Zr5TiNbBi (Amm2)

Zr5TiNbBi was derived from Ti6NbBi (Amm2) by replacing 83.3% of the Ti by Zr in an ordered pattern.

How was it computed?
The DFT code relaxed the cell in r2SCAN, with the DFT code's soft PAW datasets, plane waves to 500 eV, Gaussian smearing of 0.1 eV. A copy was also relaxed with PBEsol and the machine-learned potential PET-OMat-S.

Computing times, on virtual CPUs of a shared AMD EPYC server
Method | k-points | One run
r2SCAN | 8×7×7 | 2.2 min on 1 CPU
PBEsol | 8×7×7 | 73 s on 1 CPU
r2SCAN+SOC | 8×7×7 | 1.7 min on 4 CPUs
PET-OMat-S | n/a | under 1 s on 1 CPU
One run is the wall time to compute the 8-atom cell from scratch, at fixed geometry with those k-points, plus any analysis of its bands, orbitals and charges, which differs between methods.

The density of states is a broadened average over interpolated bands, and can be 20% or more from the value at the Fermi level itself.

Where are the atoms?
The crystal is orthorhombic (Amm2). Its primitive cell in extended XYZ format, in Å:
8
Lattice="4.6794 0 0 0 3.7451 5.001 0 -3.7451 5.001" pbc="T T T"
Zr 0 0 0.053
Zr 0 -1.676 7.605
Zr 0 1.676 7.605
Zr 2.34 -1.723 5.266
Zr 2.34 1.723 5.266
Ti 2.34 0 8.007
Nb 0 0 5.139
Bi 2.34 0 2.683

What does the calculation predict?
Property | r2SCAN | PBEsol | PET-OMat-S
Formation energy (eV/atom) | −0.057 | −0.066 | −0.036
Volume per atom (Å³) | 21.91 | 21.06 | 21.98
Bulk modulus (GPa) | 100 | 105 | 95
Density of states within 0.4 eV of E_F (states/eV per atom) | 1.05 | 1.15 | n/a
Shear modulus (GPa) | 30 | 30 | 21
Debye temperature from elasticity (K) | 238 | 237 | 198

It has no band gap in r2SCAN.

What is known of its stability?
At 0 K, PBEsol finds no imaginary vibration at the zone centre.